Relaxed structures: AuCrTe2

In AuCrTe2, every Cr atom was replaced by V or Fe. Each began in the structure of AuCrTe2, and the atoms and the lattice relaxed within its symmetry.

AuCrTe2 (P-3m1), spin-polarized, unstable to distortion according to a learned potential, relaxed in PBE (GPAW):
{"group": "P-3m1", "cell": {"a": 4.332, "c": 5.874}, "sites": [["Au", "1b", 0, 0, 0.5], ["Cr", "1a", 0, 0, 0], ["Te", "2d", "1/3", "2/3", 0.22]]}
